CoSbH3 (Cmcm)

This crystal was modelled from CoSnH3 (Cmcm; itself made from ZrCoH3 by substitution) by replacing Sn by Sb.

The geometry is from rev-vdW-DF2 (VASP, 520 eV cutoff) under symmetry constraints.

Computing times, on virtual CPUs of a shared server
Method | k-points | One run
rev-vdW-DF2 (VASP) | 11×11×7 | 2.6 min on 6 CPUs
One run is the wall time to compute the 10-atom cell from scratch, at fixed geometry with those k-points, plus any analysis of its bands, orbitals and charges, which differs between methods.

A machine-learned potential finds that this structure, once disturbed, distorts and gains at least 47 meV per atom. The density of states is a broadened average over interpolated bands, and can be 20% or more from the value at the Fermi level itself. The properties listed below are for a state with no moment on Co.

{"space_group": "Cmcm (No. 63)", "abc_angstrom": [3.246, 13.611, 4.87], "angles": [90, 90, 90], "sites": [["H", "4c", 0, 0.5759, 0.25], ["H", "8f", 0, 0.1691, 0.158], ["Co", "4c", 0, 0.0554, 0.25], ["Sb", "4c", 0, 0.4047, 0.25]]}

Formation energy (eV/atom): rev-vdW-DF2 gives 0.192
Volume per atom (Å³): rev-vdW-DF2 gives 10.76
Density of states at E_F (states/eV per atom): rev-vdW-DF2 gives 0.16

It has no band gap in rev-vdW-DF2. Local-orbital LDA in the program CP2K disagrees on the formation energy, giving 0.035 eV/atom.

In rev-vdW-DF2 it is unstable against its elements.